Relaxed structures: Al3GaSb2As2

Biaxial strain was applied to Al3GaSb2As2 in the (001) plane. Positive strain is tensile. Indices refer to the conventional cell of the ordered crystal (Cmm2). On the tetragonal axes of the simpler crystal in which Al and Ga, and As and Sb, aren't told apart, (001) is of the type {001}. The atoms and the rest of the lattice relaxed, so that the only stress is the imposed one.

Al3GaSb2As2 (Cmm2), +1.2% biaxial strain in the (001) plane, relaxed in PBEsol (VASP):
{"group": "Cmm2", "cell": {"a": 8.463, "b": 8.465, "c": 5.853}, "sites": [["Al", "2a", 0, 0, 0.0232], ["Al", "4c", 0.25, 0.25, 0.4806], ["As", "4e", 0, 0.2515, 0.2505], ["Ga", "2b", 0, 0.5, 0.0135], ["Sb", "4d", 0.2487, 0, 0.7506]]}

Al3GaSb2As2 (Cmm2), +2.4% biaxial strain in the (001) plane, relaxed in PBEsol (VASP):
{"group": "Cmm2", "cell": {"a": 8.564, "b": 8.565, "c": 5.781}, "sites": [["Al", "2a", 0, 0, 0.0232], ["Al", "4c", 0.25, 0.25, 0.4805], ["As", "4e", 0, 0.2514, 0.2507], ["Ga", "2b", 0, 0.5, 0.0135], ["Sb", "4d", 0.2488, 0, 0.7504]]}

Al3GaSb2As2 (Cmm2), +3.6% biaxial strain in the (001) plane, relaxed in PBEsol (VASP):
{"group": "Cmm2", "cell": {"a": 8.664, "b": 8.666, "c": 5.706}, "sites": [["Al", "2a", 0, 0, 0.0233], ["Al", "4c", 0.25, 0.25, 0.4803], ["As", "4e", 0, 0.2513, 0.251], ["Ga", "2b", 0, 0.5, 0.0136], ["Sb", "4d", 0.249, 0, 0.7502]]}

Al3GaSb2As2 (Cmm2), +3.6% biaxial strain in the (001) plane, other dimensions held, relaxed in PBEsol (VASP):
{"group": "Cmm2", "cell": {"a": 8.664, "b": 8.666, "c": 5.923}, "sites": [["Al", "2a", 0, 0, 0.0217], ["Al", "4c", 0.25, 0.25, 0.4814], ["As", "4e", 0, 0.2509, 0.2507], ["Ga", "2b", 0, 0.5, 0.0133], ["Sb", "4d", 0.249, 0, 0.7504]]}
